Relaxed structures: MnFe4Pd2Ni3

A uniaxial stress strained MnFe4Pd2Ni3 along [100]. Positive strain is tensile. The atoms and the rest of the lattice relaxed, so that the only stress is the imposed one.

MnFe4Pd2Ni3 (P4mm), +0.75% uniaxial strain along [100], spin-polarized, relaxed in PBE (VASP):
{"group": "Pmm2", "cell": {"a": 2.648, "b": 2.667, "c": 17.851}, "sites": [["Fe", "1a", 0, 0, 0.4014], ["Fe", "1a", 0, 0, 0.6165], ["Fe", "1a", 0, 0, 0.805], ["Fe", "1a", 0, 0, 0.9936], ["Mn", "1a", 0, 0, 0.1832], ["Ni", "1d", 0.5, 0.5, 0.0868], ["Ni", "1d", 0.5, 0.5, 0.711], ["Ni", "1d", 0.5, 0.5, 0.8997], ["Pd", "1d", 0.5, 0.5, 0.2942], ["Pd", "1d", 0.5, 0.5, 0.5087]]}

MnFe4Pd2Ni3 (P4mm), +1.5% uniaxial strain along [100], spin-polarized, relaxed in PBE (VASP):
{"group": "Pmm2", "cell": {"a": 2.649, "b": 2.687, "c": 17.766}, "sites": [["Fe", "1a", 0, 0, 0.4013], ["Fe", "1a", 0, 0, 0.6166], ["Fe", "1a", 0, 0, 0.8051], ["Fe", "1a", 0, 0, 0.9935], ["Mn", "1a", 0, 0, 0.1831], ["Ni", "1d", 0.5, 0.5, 0.0866], ["Ni", "1d", 0.5, 0.5, 0.7111], ["Ni", "1d", 0.5, 0.5, 0.8997], ["Pd", "1d", 0.5, 0.5, 0.2942], ["Pd", "1d", 0.5, 0.5, 0.5087]]}

MnFe4Pd2Ni3 (P4mm), +2.25% uniaxial strain along [100], spin-polarized, relaxed in PBE (VASP):
{"group": "Pmm2", "cell": {"a": 2.651, "b": 2.706, "c": 17.679}, "sites": [["Fe", "1a", 0, 0, 0.4013], ["Fe", "1a", 0, 0, 0.6168], ["Fe", "1a", 0, 0, 0.8052], ["Fe", "1a", 0, 0, 0.9934], ["Mn", "1a", 0, 0, 0.1829], ["Ni", "1d", 0.5, 0.5, 0.0864], ["Ni", "1d", 0.5, 0.5, 0.7113], ["Ni", "1d", 0.5, 0.5, 0.8997], ["Pd", "1d", 0.5, 0.5, 0.2941], ["Pd", "1d", 0.5, 0.5, 0.5088]]}

MnFe4Pd2Ni3 (P4mm), +2.25% uniaxial strain along [100], other dimensions held, spin-polarized, relaxed in PBE (VASP):
{"group": "Pmm2", "cell": {"a": 2.647, "b": 2.706, "c": 17.937}, "sites": [["Fe", "1a", 0, 0, 0.4014], ["Fe", "1a", 0, 0, 0.6165], ["Fe", "1a", 0, 0, 0.8051], ["Fe", "1a", 0, 0, 0.9935], ["Mn", "1a", 0, 0, 0.1832], ["Ni", "1d", 0.5, 0.5, 0.0866], ["Ni", "1d", 0.5, 0.5, 0.711], ["Ni", "1d", 0.5, 0.5, 0.8997], ["Pd", "1d", 0.5, 0.5, 0.2944], ["Pd", "1d", 0.5, 0.5, 0.5087]]}
